Crystal record: NaLaAuAs (F-43m)

This crystal was built from NaLaAuBi (F-43m) by replacing Bi by As.

How was it computed?
r2SCAN: meta-GGA DFT (VASP), gave the structure
PBEsol: plane-wave DFT (VASP), relaxed for itself

Computing times, on virtual CPUs of a shared Intel Xeon server
Method | k-points | One run
r2SCAN (VASP) | 6×6×6 | not given
PBEsol (VASP) | 6×6×6 | not given
MGGAC (VASP) | 6×6×6 | not given
SCAN (GPAW) | 6×6×6 | 5.5 min on 2 CPUs
HSE06 (VASP) | 4×4×4 | not given
HSEsol (VASP) | 4×4×4 | not given
One run is the wall time to compute the 4-atom cell from scratch, at fixed geometry with those k-points, plus any analysis of its bands, orbitals and charges, which differs between methods.

For the thermal conductivity, force constants were fitted to randomly displaced supercells, with k-meshes of their own, for the phonons' Boltzmann equation with three-phonon, four-phonon and isotope scattering. The crystal is perfect, ordered and at its 0 K volume, and conduction and scattering by electrons are left out. With r2SCAN or PBEsol, half of about 90 measured crystals came within a fifth and nine in ten within a factor of 2, not counting the softest and most anharmonic, for which no value is given. Heat that tunnels between modes is added, by Wigner's formula. Where no program gave Born charges under r2SCAN, PBEsol's were used, which in eleven tests changed a value by up to 4%. A learned potential lacks long-range dipole forces, and is typically 10 to 25% from DFT.

What does the calculation predict?
Property | Method and value
Band gap (eV) | r2SCAN gives 0.52, PBEsol gives 0.25
Formation energy (eV/atom) | r2SCAN gives −0.968, PBEsol gives −0.780
Volume per atom (Å³) | r2SCAN gives 24.09, PBEsol gives 23.23
Mean lattice thermal conductivity at 300 K (W/(m K)) | r2SCAN gives 1.03

In r2SCAN the gap is indirect; the valence edge is mainly As p and Au s.

What is known of its stability?
At 0 K, PBEsol finds no imaginary vibration at the zone centre.

Where are the atoms?
The crystal is cubic (F-43m). Its primitive cell in JSON:
{"lattice_angstrom": [[0.0, 3.6386, 3.6386], [3.6386, 0.0, 3.6386], [3.6386, 3.6386, 0.0]], "species": ["Na", "La", "Au", "As"], "fractional": [[0.0, 0.0, 0.0], [0.5, 0.5, 0.5], [0.75, 0.75, 0.75], [0.25, 0.25, 0.25]]}